VCo2 (Immm)

VCo2 was derived from VPt2 (Immm) by replacing Pt by Co.

Method
Structure relaxed by PBEsol in our DFT code. Also run on that structure: optB88-vdW (VASP). Relaxed separately: the machine-learned potential PET-OMat-S and BEEF-vdW (VASP).

Computing times, on virtual CPUs of a shared AMD EPYC server
Method | k-points | One run
PBEsol (our DFT code) | 15×15×15 | 96 s on 1 CPU
optB88-vdW (VASP) | 15×15×15 | not given
BEEF-vdW (VASP) | 15×15×15 | not given
r2SCAN (our DFT code) | 15×15×15 | 81 s on 1 CPU
RPA@PBEsol (VASP) | n/a | not given
PET-OMat-S | n/a | under 1 s on 1 CPU
PBEsol+DMFT (w2dynamics) | 16×16×16 | not given
One run is the wall time to compute the 3-atom cell from scratch, at fixed geometry with those k-points, plus any analysis of its bands, orbitals and charges, which differs between methods. The RPA's time for a cell covers about twenty starts of its program, on the primitive cell and several k-meshes, which count as one run. DMFT's k-points and times are for primitive cells, which can have fewer atoms, and one run covers its bands and all the iterations of its loop.

BEEF-vdW is a GGA with nonlocal correlation for dispersion forces, fitted with surface chemistry in mind. The density of states is a broadened average over interpolated bands, and can be 20% or more from the value at the Fermi level itself. The spins were started parallel, and another order may lie lower.

Structure
{"space_group": "Immm (No. 71)", "abc_angstrom": [2.495, 3.466, 7.554], "angles": [90, 90, 90], "sites": [["V", "2a", 0, 0, 0], ["Co", "4i", 0, 0, 0.3298]]}

Properties
Formation energy (eV/atom): PBEsol gives −0.107, PET-OMat-S gives −0.070, BEEF-vdW gives −0.053
Spin moment per atom (μB): PBEsol gives 0.43, optB88-vdW gives 0.35, BEEF-vdW gives 0.52
Volume per atom (Å³): PBEsol gives 10.89, PET-OMat-S gives 11.35, BEEF-vdW gives 11.47
Bulk modulus (GPa): PBEsol gives 241, PET-OMat-S gives 192
Density of states at E_F (states/eV per atom): PBEsol gives 1.40, optB88-vdW gives 1.45, BEEF-vdW gives 1.48
Shear modulus (GPa): PBEsol gives 95, PET-OMat-S gives 68
Debye temperature from elasticity (K): PBEsol gives 500, PET-OMat-S gives 428
Highest phonon at Γ (cm⁻¹): PBEsol gives 273, PET-OMat-S gives 249

It has no band gap in PBEsol, and the states at the Fermi level are mainly Co d and V d. The hybrid HISS in our DFT code has no result, as its electronic state failed the program's own checks. The hybrid HSE06 in our DFT code has no result, as its electronic state failed the program's own checks. Dynamical mean-field theory (PBEsol+DMFT in w2dynamics; U = 7.3 eV and J = 0.88 eV on Co d; U = 4.9 eV and J = 0.64 eV on V d) describes the paramagnet at 600 K. Such results depend on U and J. The paramagnet is a Fermi liquid. It has a mass enhancement of 1.6 and no large unscreened d moment.

Stability
At 0 K, PBEsol finds no imaginary vibration at the zone centre. The RPA's numerical error is about 5 meV per atom in a crystal with a clear gap and 15 in one without (40 in a magnetic metal), or at times three times that, so it doesn't resolve smaller differences. Its formation energies count from magnetic elements whose own energies can be 0.1 to 0.2 eV per atom off. In RPA@PBEsol (VASP), at the PBEsol geometry and so with some strain energy, this crystal's formation energy from the elements is −0.018 eV/atom.